Relaxed structures: Mg4Al

In Mg4Al, every Mg atom was replaced by Ag or Cd. Each began in the structure of Mg4Al, and the atoms and the lattice relaxed within its symmetry.

Mg4Al (Immm), relaxed in BEEF-vdW (VASP):
{"group": "Immm", "cell": {"a": 3.137, "b": 4.357, "c": 15.674}, "sites": [["Al", "2a", 0, 0, 0], ["Mg", "4i", 0, 0, 0.198], ["Mg", "4i", 0, 0, 0.4049]]}

Mg4Al (Immm), relaxed in LDA (GPAW):
{"group": "Immm", "cell": {"a": 3.077, "b": 4.286, "c": 15.376}, "sites": [["Al", "2a", 0, 0, 0], ["Mg", "4i", 0, 0, 0.1982], ["Mg", "4i", 0, 0, 0.4047]]}

Ag4Al (Immm), relaxed in BEEF-vdW (VASP):
{"group": "Immm", "cell": {"a": 2.964, "b": 4.054, "c": 14.899}, "sites": [["Ag", "4i", 0, 0, 0.1987], ["Ag", "4i", 0, 0, 0.4041], ["Al", "2a", 0, 0, 0]]}

Ag4Al (Immm), relaxed in LDA (GPAW):
{"group": "Immm", "cell": {"a": 2.876, "b": 3.835, "c": 14.296}, "sites": [["Ag", "4i", 0, 0, 0.1993], ["Ag", "4i", 0, 0, 0.4037], ["Al", "2a", 0, 0, 0]]}

Cd4Al (Immm), relaxed in BEEF-vdW (VASP):
{"group": "Immm", "cell": {"a": 3.075, "b": 4.395, "c": 16.607}, "sites": [["Al", "2a", 0, 0, 0], ["Cd", "4i", 0, 0, 0.1971], ["Cd", "4i", 0, 0, 0.4059]]}

Cd4Al (Immm), relaxed in LDA (GPAW):
{"group": "Immm", "cell": {"a": 2.897, "b": 4.193, "c": 15.883}, "sites": [["Al", "2a", 0, 0, 0], ["Cd", "4i", 0, 0, 0.1978], ["Cd", "4i", 0, 0, 0.4037]]}

Cd4Al (Immm), held on the lattice of Mg4Al, relaxed in r2SCAN (VASP):
{"group": "Immm", "cell": {"a": 3.123, "b": 4.317, "c": 15.574}, "sites": [["Al", "2a", 0, 0, 0], ["Cd", "4i", 0, 0, 0.1978], ["Cd", "4i", 0, 0, 0.4034]]}

Cd4Al (Immm), held on the lattice of Mg4Al, relaxed in PBEsol (VASP):
{"group": "Immm", "cell": {"a": 3.119, "b": 4.336, "c": 15.595}, "sites": [["Al", "2a", 0, 0, 0], ["Cd", "4i", 0, 0, 0.1979], ["Cd", "4i", 0, 0, 0.4028]]}

Cd4Al (Immm), held on the lattice of Mg4Al, relaxed in BEEF-vdW (VASP):
{"group": "Immm", "cell": {"a": 3.137, "b": 4.356, "c": 15.675}, "sites": [["Al", "2a", 0, 0, 0], ["Cd", "4i", 0, 0, 0.1975], ["Cd", "4i", 0, 0, 0.4037]]}

Cd4Al (Immm), held on the lattice of Mg4Al, relaxed in LDA (GPAW):
{"group": "Immm", "cell": {"a": 3.078, "b": 4.284, "c": 15.381}, "sites": [["Al", "2a", 0, 0, 0], ["Cd", "4i", 0, 0, 0.198], ["Cd", "4i", 0, 0, 0.4022]]}
